Relaxed structures: KBiS2

One point defect at a time was put into KBiS2: Bi-on-K antisite; Bi vacancy. The perfect cell has 28 atoms. Its lattice was held, and the atoms relaxed.

A neutral Bi-on-K antisite in KBiS2 (R-3m), 28-atom cell, spin-polarized, relaxed in PBE (ABINIT):
{"group": "R-3", "cell": {"a": 11.006, "c": 22.345}, "sites": [["Bi", "3a", 0, 0, 0], ["Bi", "3b", 0, 0, 0.5], ["Bi", "18f", 0.0483, 0.2378, 0.6661], ["K", "18f", 0.0504, 0.2398, 0.167], ["S", "6c", 0, 0, 0.2637], ["S", "18f", 0.0394, 0.2197, 0.4084], ["S", "18f", 0.0498, 0.2394, 0.9297]]}

A neutral Bi vacancy in KBiS2 (R-3m), 28-atom cell, spin-polarized, relaxed in PBE (ABINIT):
{"group": "R-3", "cell": {"a": 11.006, "c": 22.345}, "sites": [["Bi", "18f", 0.0538, 0.246, 0.6672], ["K", "3b", 0, 0, 0.5], ["K", "18f", 0.0544, 0.23, 0.1632], ["S", "6c", 0, 0, 0.2658], ["S", "18f", 0.0385, 0.2366, 0.4043], ["S", "18f", 0.0569, 0.2642, 0.9284]]}
